Relaxed structures: HfZrNbN3

In HfZrNbN3, every Nb atom was replaced by V, Mo or Ta. Each began in the structure of HfZrNbN3, and the atoms and the lattice relaxed within its symmetry.

HfZrVN3 (P3m1), relaxed in PBE (VASP) (doubtful):
{"group": "P3m1", "cell": {"a": 3.161, "c": 15.124}, "sites": [["Hf", "1b", "1/3", "2/3", 0.2561], ["Hf", "1c", "2/3", "1/3", 0.9004], ["N", "1a", 0, 0, 0.3418], ["N", "1a", 0, 0, 0.8174], ["N", "1b", "1/3", "2/3", 0.5209], ["N", "1b", "1/3", "2/3", 0.9832], ["N", "1c", "2/3", "1/3", 0.1711], ["N", "1c", "2/3", "1/3", 0.6686], ["V", "1a", 0, 0, 0.6009], ["V", "1b", "1/3", "2/3", 0.7303], ["Zr", "1a", 0, 0, 0.0769], ["Zr", "1c", "2/3", "1/3", 0.4324]]}

HfZrTaN3 (P3m1), unstable to distortion according to a learned potential, relaxed in PBE (VASP):
{"group": "P3m1", "cell": {"a": 3.198, "c": 15.597}, "sites": [["Hf", "1b", "1/3", "2/3", 0.2513], ["Hf", "1c", "2/3", "1/3", 0.9111], ["N", "1a", 0, 0, 0.3338], ["N", "1a", 0, 0, 0.8267], ["N", "1b", "1/3", "2/3", 0.5112], ["N", "1b", "1/3", "2/3", 0.9913], ["N", "1c", "2/3", "1/3", 0.1702], ["N", "1c", "2/3", "1/3", 0.6672], ["Ta", "1a", 0, 0, 0.5876], ["Ta", "1b", "1/3", "2/3", 0.7462], ["Zr", "1a", 0, 0, 0.081], ["Zr", "1c", "2/3", "1/3", 0.4224]]}

HfZrVN3 (P3m1), held on the lattice of HfZrNbN3, relaxed in PBE (VASP):
{"group": "P3m1", "cell": {"a": 3.199, "c": 15.6}, "sites": [["Hf", "1b", "1/3", "2/3", 0.2561], ["Hf", "1c", "2/3", "1/3", 0.9011], ["N", "1a", 0, 0, 0.3408], ["N", "1a", 0, 0, 0.8212], ["N", "1b", "1/3", "2/3", 0.5194], ["N", "1b", "1/3", "2/3", 0.9833], ["N", "1c", "2/3", "1/3", 0.1724], ["N", "1c", "2/3", "1/3", 0.6695], ["V", "1a", 0, 0, 0.6003], ["V", "1b", "1/3", "2/3", 0.7269], ["Zr", "1a", 0, 0, 0.0775], ["Zr", "1c", "2/3", "1/3", 0.4313]]}
